Tetragonal ZrMn4Al8 from first principles

The starting structure is that of ZrFe4Al8 (I4/mmm), with Fe replaced by Mn.

VASP relaxed the atoms and the lattice in PBE, with PBE PAW potentials (Al, Mn_pv, Zr_sv), a 520 eV cutoff, Gaussian smearing of 0.1 eV and 6×3×3 k-points along the computed cell's own vectors. The spins are collinear and spin–orbit coupling is left out, so no moment has an orbital part. An atom's moment is the part within a sphere round it, so the atoms' moments needn't add up to the cell's. In a test, such moments on V to Ni lay typically 0.2 to 0.4 μB from measured ordered moments. In a test, a search of spin orders like the one below ended with antiparallel spins for three in four known antiferromagnets, and with parallel ones for seven in eight ferromagnets.

Computing times, on virtual CPUs of a shared Intel Xeon server
Method | k-points | Work | Runs | Total CPU time
PBE (VASP) | 6×3×3 | 1 cell of 26 atoms, relaxed | 9 | 21 h
A total includes any relaxation, mostly from another method's geometry, and further runs for band edges, spin states, other properties or references, whose cells and meshes can differ.

The PBE formation energy is against the pure elements, each relaxed by the same method, and has no fitted corrections. In a test on known compounds, such values lay typically 0.05 eV per atom from measured enthalpies, and over 0.18 in one case of ten. It doesn't show whether the crystal is stable against other compounds.

The crystal is tetragonal (I4/mmm). Its 26-atom cell in JSON:
{"lattice_angstrom": [[0.0, 0.0, 4.9532], [0.0, 8.7076, 0.0], [-8.7076, 0.0, 0.0]], "species": ["Al", "Al", "Al", "Al", "Al", "Al", "Al", "Al", "Al", "Al", "Al", "Al", "Al", "Al", "Al", "Al", "Mn", "Mn", "Mn", "Mn", "Mn", "Mn", "Mn", "Mn", "Zr", "Zr"], "fractional": [[0.0, 0.3376, 0.0], [0.0, 0.6624, 0.0], [0.0, 0.0, 0.3376], [0.0, 0.0, 0.6624], [0.0, 0.284, 0.5], [0.5, 0.216, 0.0], [0.5, 0.0, 0.784], [0.0, 0.5, 0.716], [0.5, 0.8376, 0.5], [0.5, 0.1624, 0.5], [0.5, 0.5, 0.8376], [0.5, 0.5, 0.1624], [0.5, 0.784, 0.0], [0.0, 0.716, 0.5], [0.0, 0.5, 0.284], [0.5, 0.0, 0.216], [0.75, 0.25, 0.75], [0.25, 0.25, 0.75], [0.25, 0.75, 0.75], [0.25, 0.25, 0.25], [0.25, 0.75, 0.25], [0.75, 0.75, 0.25], [0.75, 0.25, 0.25], [0.75, 0.75, 0.75], [0.0, 0.0, 0.0], [0.5, 0.5, 0.5]]}

Spin moments in μB, in the same order of atoms:
PBE: 0.00 0.00 0.00 0.00 0.00 0.00 0.00 0.00 0.00 0.00 0.00 0.00 0.00 0.00 0.00 0.00 1.33 −1.33 1.33 1.33 −1.33 1.33 −1.33 −1.33 0.00 0.00

Net spin moment of the 26-atom cell: PBE gives 0.00 μB
Formation energy: PBE gives −0.339 eV/atom
Volume: PBE gives 14.44 Å³ per atom

In PBE the state given has antiparallel spins that cancel, and no gap or one of under 0.1 eV. Its spins started with sizes of 4 μB on Mn. The cell was doubled to hold this order. The crystal was first relaxed from a start with parallel spins, and two other patterns of signs were then tried at that geometry. The lower lay 1 meV per atom of Mn below the first state, so it was relaxed in its turn and is the one given. The first had no atom with a moment of 0.1 μB or more, with a net moment of 0.00 μB for this cell. So small a difference leaves the true order open. The relaxation kept the symmetry of the atoms and their starting spins. Any distortions of under 0.02 Å were then averaged out.